Relaxed structures: BaCaCdSb2

In BaCaCdSb2, every Sb atom was replaced by P or As. Each began in the structure of BaCaCdSb2, and the atoms and the lattice relaxed within its symmetry.

BaCaCdAs2 (Cmc21), relaxed in r2SCAN:
{"group": "Cmc2_1", "cell": {"a": 4.458, "b": 17.839, "c": 7.16}, "sites": [["As", "4a", 0, 0.1669, 0.4768], ["As", "4a", 0, 0.4442, 0.4865], ["Ba", "4a", 0, 0.1982, 0.0079], ["Ca", "4a", 0, 0.0263, 0.6969], ["Cd", "4a", 0, 0.4056, 0.8664]]}

BaCaCdAs2 (Cmc21), relaxed in PBEsol:
{"group": "Cmc2_1", "cell": {"a": 4.418, "b": 17.564, "c": 7.059}, "sites": [["As", "4a", 0, 0.168, 0.0225], ["As", "4a", 0, 0.4434, 0.0159], ["Ba", "4a", 0, 0.1984, 0.4899], ["Ca", "4a", 0, 0.0259, 0.8037], ["Cd", "4a", 0, 0.4053, 0.6336]]}

BaCaCdAs2 (Cmc21), held on the lattice of BaCaCdSb2, relaxed in r2SCAN:
{"group": "Cmc2_1", "cell": {"a": 4.754, "b": 18.816, "c": 7.481}, "sites": [["As", "4a", 0, 0.1624, 0.0313], ["As", "4a", 0, 0.446, 0.0072], ["Ba", "4a", 0, 0.1977, 0.4823], ["Ca", "4a", 0, 0.0264, 0.8088], ["Cd", "4a", 0, 0.4083, 0.636]]}

BaCaCdAs2 (Cmc21), held on the lattice of BaCaCdSb2, relaxed in PBEsol:
{"group": "Cmc2_1", "cell": {"a": 4.712, "b": 18.471, "c": 7.342}, "sites": [["As", "4a", 0, 0.1632, 0.4699], ["As", "4a", 0, 0.445, 0.49], ["Ba", "4a", 0, 0.1984, 0.0168], ["Ca", "4a", 0, 0.0256, 0.6929], ["Cd", "4a", 0, 0.4079, 0.8647]]}
